Monoclinic TaNiSi from first principles

The starting structure is a calculated one from the Alexandria database (agm003609446).

The DFT code relaxed the cell in r2SCAN, with the DFT code's soft PAW datasets, plane waves to 500 eV, Gaussian smearing of 0.1 eV. A copy was also relaxed with the hybrid HSE06.

Computing times, on virtual CPUs of a shared AMD EPYC server
Method | k-points | One run
r2SCAN | 12×12×8 | 2.2 min on 1 CPU
r2SCAN+rVV10 | 12×12×8 | 70 s on 1 CPU
HSE06 | 10×10×7 | 61 s on 6 CPUs
HSE03 | 10×10×7 | 62 s on 6 CPUs
One run is the wall time to compute the 6-atom cell from scratch, at fixed geometry with those k-points, plus any analysis of its bands, orbitals and charges, which differs between methods.

The properties listed below are for a state with no moment on Ni. The plasma energy is the unscreened one, from the bands' slopes on the Fermi surface, which was sampled on a fine grid of its own, and not on the k-mesh. It is not the plasmon's energy, which is shifted by transitions between bands. Among metals that have been measured, Drude fits to optical data mostly come within 10% of such values for simple and noble metals. They are up to about 40% lower for transition metals and their compounds, and lower still for strongly correlated ones. The mean over directions is a root mean square. Spin-orbit coupling can matter with Ta: in tests on metals with 5d elements, it lowered the plasma energy by 5% typically and 17% at most. The resistivity is only the part that phonons cause in a perfect, ordered crystal, by the Boltzmann equation with harmonic phonons and no thermal expansion. In tests, half of 74 compounds measured 1.1 to 2 times r2SCAN's value, or 1.2 to 2.1 times PBEsol's, in part from their defects. A quarter measured more, carbides often several times as much, and a few about a third less than was computed. Spin-orbit coupling is left out, and can matter with Ta: in tests with Ta, W, Re, Ir and Pt, leaving it out put the resistivity 4 to 36% low. The mean over directions is the inverse of the mean conductivity, and is near a polycrystal's value. HSE06 tends to make a metal's bands too wide and its moments too large, so a GGA is often nearer to measurement.

The crystal is monoclinic (C2/m). Its primitive cell in JSON:
{"lattice_angstrom": [[4.5614, -1.8486, -0.0074], [4.5614, 1.8486, -0.0074], [-3.8558, 0.0, 4.7364]], "species": ["Si", "Si", "Ni", "Ni", "Ta", "Ta"], "fractional": [[0.338, 0.338, 0.2888], [0.662, 0.662, 0.7112], [0.3355, 0.3355, 0.911], [0.6645, 0.6645, 0.089], [0.0653, 0.0653, 0.317], [0.9347, 0.9347, 0.683]]}

At 0 K, r2SCAN finds no imaginary vibration in a supercell of 192 atoms.

Property | Method and value
Formation energy (eV/atom) | r2SCAN gives −0.622, HSE06 gives −0.662
Volume per atom (Å³) | r2SCAN gives 13.30, HSE06 gives 13.27
Resistivity from phonons at 300 K (mean over directions), in μΩ cm | r2SCAN gives 28.4
Drude plasma energy (mean over directions), in eV | r2SCAN gives 3.74

It has no band gap in r2SCAN, and the states at the Fermi level are mainly Ta d and Ni d. It has none in HSE06 or HSE03 either.